Relaxed structures: Au4In7Bi

In Au4In7Bi, one In atom in 14 (site 1 of 3) was replaced by Zn or Cd. All runs used one cell of 24 atoms, in which the atoms and the lattice relaxed.

Au4In7Bi (P-43m), relaxed in SG4 (VASP):
{"group": "P-43m", "cell": {"a": 6.596}, "sites": [["Au", "4e", 0.2434, 0.2434, 0.7566], ["Bi", "1b", 0.5, 0.5, 0.5], ["In", "1a", 0, 0, 0], ["In", "3c", 0, 0.5, 0.5], ["In", "3d", 0, 0, 0.5]]}

Au4In7Bi (P-43m), relaxed in PBEsol+SOC (our DFT code):
{"group": "P-43m", "cell": {"a": 6.595}, "sites": [["Au", "4e", 0.2427, 0.2427, 0.7573], ["Bi", "1b", 0.5, 0.5, 0.5], ["In", "1a", 0, 0, 0], ["In", "3c", 0, 0.5, 0.5], ["In", "3d", 0, 0, 0.5]]}

Au4In7Bi (P-43m), relaxed in HSE06 (our DFT code):
{"group": "P-43m", "cell": {"a": 6.66}, "sites": [["Au", "4e", 0.2432, 0.2432, 0.7568], ["Bi", "1b", 0.5, 0.5, 0.5], ["In", "1a", 0, 0, 0], ["In", "3c", 0, 0.5, 0.5], ["In", "3d", 0, 0, 0.5]]}

Zn substituting for In (site 1 of 3) in Au4In7Bi (P-43m), 1 in 14, relaxed in r2SCAN (our DFT code):
{"group": "I-4m2", "cell": {"a": 9.366, "c": 13.183}, "sites": [["Au", "8i", 0, 0.2455, 0.8722], ["Au", "8i", 0, 0.2461, 0.3672], ["Bi", "4f", 0, 0.5, 0.0061], ["In", "2a", 0, 0, 0], ["In", "2b", 0, 0, 0.5], ["In", "2d", 0, 0.5, 0.75], ["In", "4e", 0, 0, 0.2484], ["In", "8g", 0.2485, 0.2485, 0.5], ["In", "8h", 0.2479, 0.2521, 0.25], ["Zn", "2c", 0, 0.5, 0.25]]}

Zn substituting for In (site 1 of 3) in Au4In7Bi (P-43m), 1 in 14, relaxed in PBEsol (VASP):
{"group": "I-4m2", "cell": {"a": 9.316, "c": 13.104}, "sites": [["Au", "8i", 0, 0.2463, 0.8726], ["Au", "8i", 0, 0.2468, 0.3679], ["Bi", "4f", 0, 0.5, 0.0061], ["In", "2a", 0, 0, 0], ["In", "2b", 0, 0, 0.5], ["In", "2d", 0, 0.5, 0.75], ["In", "4e", 0, 0, 0.2485], ["In", "8g", 0.2486, 0.2486, 0.5], ["In", "8h", 0.2479, 0.2521, 0.25], ["Zn", "2c", 0, 0.5, 0.25]]}

Zn substituting for In (site 1 of 3) in Au4In7Bi (P-43m), 1 in 14, relaxed in SG4 (VASP):
{"group": "I-4m2", "cell": {"a": 9.295, "c": 13.074}, "sites": [["Au", "8i", 0, 0.2463, 0.8726], ["Au", "8i", 0, 0.2467, 0.368], ["Bi", "4f", 0, 0.5, 0.0058], ["In", "2a", 0, 0, 0], ["In", "2b", 0, 0, 0.5], ["In", "2d", 0, 0.5, 0.75], ["In", "4e", 0, 0, 0.2485], ["In", "8g", 0.2485, 0.2485, 0.5], ["In", "8h", 0.2479, 0.2521, 0.25], ["Zn", "2c", 0, 0.5, 0.25]]}

Zn substituting for In (site 1 of 3) in Au4In7Bi (P-43m), 1 in 14, relaxed in PBEsol+SOC (our DFT code):
{"group": "I-4m2", "cell": {"a": 9.287, "c": 13.09}, "sites": [["Au", "8i", 0, 0.2455, 0.872], ["Au", "8i", 0, 0.2463, 0.368], ["Bi", "4f", 0, 0.5, 0.0057], ["In", "2a", 0, 0, 0], ["In", "2b", 0, 0, 0.5], ["In", "2d", 0, 0.5, 0.75], ["In", "4e", 0, 0, 0.2489], ["In", "8g", 0.2488, 0.2488, 0.5], ["In", "8h", 0.2476, 0.2524, 0.25], ["Zn", "2c", 0, 0.5, 0.25]]}

Zn substituting for In (site 1 of 3) in Au4In7Bi (P-43m), 1 in 14, relaxed in HSE06 (our DFT code):
{"group": "I-4m2", "cell": {"a": 9.383, "c": 13.207}, "sites": [["Au", "8i", 0, 0.2461, 0.3681], ["Au", "8i", 0, 0.2463, 0.8727], ["Bi", "4f", 0, 0.5, 0.0059], ["In", "2a", 0, 0, 0], ["In", "2b", 0, 0, 0.5], ["In", "2d", 0, 0.5, 0.75], ["In", "4e", 0, 0, 0.2484], ["In", "8g", 0.2486, 0.2486, 0.5], ["In", "8h", 0.248, 0.252, 0.25], ["Zn", "2c", 0, 0.5, 0.25]]}

Cd substituting for In (site 1 of 3) in Au4In7Bi (P-43m), 1 in 14, relaxed in r2SCAN (our DFT code):
{"group": "I-4m2", "cell": {"a": 9.397, "c": 13.243}, "sites": [["Au", "8i", 0, 0.2406, 0.3709], ["Au", "8i", 0, 0.2449, 0.8716], ["Bi", "4f", 0, 0.5, 0.0035], ["Cd", "2c", 0, 0.5, 0.25], ["In", "2a", 0, 0, 0], ["In", "2b", 0, 0, 0.5], ["In", "2d", 0, 0.5, 0.75], ["In", "4e", 0, 0, 0.2483], ["In", "8g", 0.2495, 0.2495, 0.5], ["In", "8h", 0.2481, 0.2519, 0.25]]}

Cd substituting for In (site 1 of 3) in Au4In7Bi (P-43m), 1 in 14, relaxed in PBEsol (VASP):
{"group": "I-4m2", "cell": {"a": 9.343, "c": 13.162}, "sites": [["Au", "8i", 0, 0.2415, 0.3717], ["Au", "8i", 0, 0.2456, 0.8718], ["Bi", "4f", 0, 0.5, 0.0035], ["Cd", "2c", 0, 0.5, 0.25], ["In", "2a", 0, 0, 0], ["In", "2b", 0, 0, 0.5], ["In", "2d", 0, 0.5, 0.75], ["In", "4e", 0, 0, 0.2487], ["In", "8g", 0.2498, 0.2498, 0.5], ["In", "8h", 0.2478, 0.2522, 0.25]]}

Cd substituting for In (site 1 of 3) in Au4In7Bi (P-43m), 1 in 14, relaxed in SG4 (VASP):
{"group": "I-4m2", "cell": {"a": 9.324, "c": 13.132}, "sites": [["Au", "8i", 0, 0.2415, 0.3718], ["Au", "8i", 0, 0.2456, 0.8719], ["Bi", "4f", 0, 0.5, 0.0034], ["Cd", "2c", 0, 0.5, 0.25], ["In", "2a", 0, 0, 0], ["In", "2b", 0, 0, 0.5], ["In", "2d", 0, 0.5, 0.75], ["In", "4e", 0, 0, 0.2487], ["In", "8g", 0.2497, 0.2497, 0.5], ["In", "8h", 0.2479, 0.2521, 0.25]]}

Cd substituting for In (site 1 of 3) in Au4In7Bi (P-43m), 1 in 14, relaxed in PBEsol+SOC (our DFT code):
{"group": "I-4m2", "cell": {"a": 9.314, "c": 13.148}, "sites": [["Au", "8i", 0, 0.241, 0.3714], ["Au", "8i", 0, 0.2449, 0.8714], ["Bi", "4f", 0, 0.5, 0.0034], ["Cd", "2c", 0, 0.5, 0.25], ["In", "2a", 0, 0, 0], ["In", "2b", 0, 0, 0.5], ["In", "2d", 0, 0.5, 0.75], ["In", "4e", 0, 0, 0.2487], ["In", "8g", 0.2497, 0.2497, 0.5], ["In", "8h", 0.2476, 0.2524, 0.25]]}

Cd substituting for In (site 1 of 3) in Au4In7Bi (P-43m), 1 in 14, relaxed in HSE06 (our DFT code):
{"group": "I-4m2", "cell": {"a": 9.411, "c": 13.27}, "sites": [["Au", "8i", 0, 0.2412, 0.3715], ["Au", "8i", 0, 0.2456, 0.872], ["Bi", "4f", 0, 0.5, 0.0034], ["Cd", "2c", 0, 0.5, 0.25], ["In", "2a", 0, 0, 0], ["In", "2b", 0, 0, 0.5], ["In", "2d", 0, 0.5, 0.75], ["In", "4e", 0, 0, 0.2485], ["In", "8g", 0.2495, 0.2495, 0.5], ["In", "8h", 0.2482, 0.2518, 0.25]]}
